Y4PSe2S (P2/m)

The starting structure is a calculated one from the Alexandria database (agm004815454).

How was it computed?
The geometry is from r2SCAN (VASP, 520 eV cutoff) under symmetry constraints. Values from PBEsol (VASP) and the machine-learned potential MACE-MPA-0 follow a separate relaxation.

Computing times, on virtual CPUs of a shared Intel Xeon server
Method | k-points | One run
r2SCAN (VASP) | 5×9×5 | 3.3 min on 4 CPUs
PBEsol (VASP) | 5×9×5 | 4.5 min on 1 CPU
mBEEF (VASP) | 5×9×5 | 5.5 min on 2 CPUs
TPSS (VASP) | 5×9×5 | 2.9 min on 8 CPUs
MACE-MPA-0 | n/a | under 1 s on 1 CPU
One run is the wall time to compute the 8-atom cell from scratch, at fixed geometry with those k-points, plus any analysis of its bands, orbitals and charges, which differs between methods.

The formation energy's elemental references include orthorhombic P and the S8 molecule. Optical values are for the mean permittivity over polarisations, from direct transitions, broadened by 0.1 eV or more, and lack excitons, local fields and phonons. They have a k-mesh of their own (8×14×8), which can leave them a few per cent off. Free electrons have Gaussian fillings of 0.2 eV here, and an assumed damping of 0.1 eV. In tests on known metals, the reflectance of orange or red light was typically 5 points off, but up to 30 in coloured ones such as copper and gold. A good reflector's index mostly follows from the damping, and can be several times off. In tests on known crystals, the index and extinction at 193 nm were typically 0.1 off, and at times 0.6.

What does the calculation predict?
Formation energy (eV/atom): r2SCAN gives −2.127, PBEsol gives −1.947, MACE-MPA-0 gives −1.865
Volume per atom (Å³): r2SCAN gives 23.00, PBEsol gives 22.15, MACE-MPA-0 gives 23.14
Reflectance at 589 nm (%): r2SCAN gives 41.2, PBEsol gives 23.9
Refractive index at 589 nm: r2SCAN gives 0.97, PBEsol gives 1.36
Extinction coefficient at 193 nm: r2SCAN gives 1.75, PBEsol gives 1.99
Bulk modulus (GPa): MACE-MPA-0 gives 76

It has no band gap in r2SCAN, and the states at the Fermi level are mainly Y d.

What is known of its stability?
At 0 K, MACE-MPA-0 finds no imaginary vibration in a supercell of 32 atoms.

Where are the atoms?
The crystal is monoclinic (P2/m). Its primitive cell in JSON:
{"lattice_angstrom": [[6.9123, 0.0, -0.0017], [0.0, 3.9991, 0.0], [-2.3053, 0.0, 6.656]], "species": ["P", "S", "Se", "Se", "Y", "Y", "Y", "Y"], "fractional": [[0.0, 0.0, 0.0], [0.5, 0.5, 0.0], [0.0, 0.5, 0.5], [0.5, 0.0, 0.5], [0.2535, 0.0, 0.7732], [0.7465, 0.0, 0.2268], [0.2381, 0.5, 0.2264], [0.7619, 0.5, 0.7736]]}